Computed properties of Hg4S3Se (C2/m)

This crystal was built from Pb4S3Se (C2/m; itself made from PbS by substitution) by replacing Pb by Hg.

The geometry is from r2SCAN (VASP, 500 eV cutoff) under symmetry constraints. Values from PBE (VASP) and the machine-learned potential SevenNet-l3i5 follow a separate relaxation.

Computing times, on virtual CPUs of a shared server
Method | k-points | One run
r2SCAN (VASP) | 10×10×6 | not given
r2SCAN (GPAW) | 10×10×6 | 14 min on 8 CPUs
PBE (VASP) | 10×10×6 | not given
r2SCAN+rVV10 (VASP) | 10×10×6 | not given
SevenNet-l3i5 | n/a | under 1 s on 1 CPU
One run is the wall time to compute the 8-atom cell from scratch, at fixed geometry with those k-points, plus any analysis of its bands, orbitals and charges, which differs between methods.

A machine-learned potential finds that this structure, once disturbed, distorts and gains at least 141 meV per atom. The density of states is a broadened average over interpolated bands, and can be 20% or more from the value at the Fermi level itself. The formation energy's elemental references include the S8 molecule.

Method | Formation energy (eV/atom) | Volume per atom (Å³) | Bulk modulus (GPa) | Density of states at E_F (states/eV per atom)
r2SCAN | −0.055 | 21.84 | n/a | 0.39
PBE | 0.034 | 22.41 | n/a | 0.45
SevenNet-l3i5 | 0.014 | 22.45 | 65 | n/a

It has no band gap in r2SCAN, and the states at the Fermi level are mainly S p and Hg d. In GPAW, r2SCAN gives a formation energy of −0.124 eV/atom.

At 0 K, SevenNet-l3i5 finds it unstable, with imaginary vibration at the zone centre (down to 103i cm⁻¹).

The crystal is monoclinic (C2/m). Its primitive cell in extended XYZ format, in Å:
8
Lattice="6.552 -1.9673 0.0214 6.552 1.9673 0.0214 -1.1693 0 6.7726" pbc="T T T"
S 9.56 0 1.758
S 5.967 0 3.408
S 2.375 0 5.058
Se 0 0 0
Hg 7.234 0 5.9
Hg 4.701 0 0.915
Hg 1.187 0 2.6
Hg 10.748 0 4.215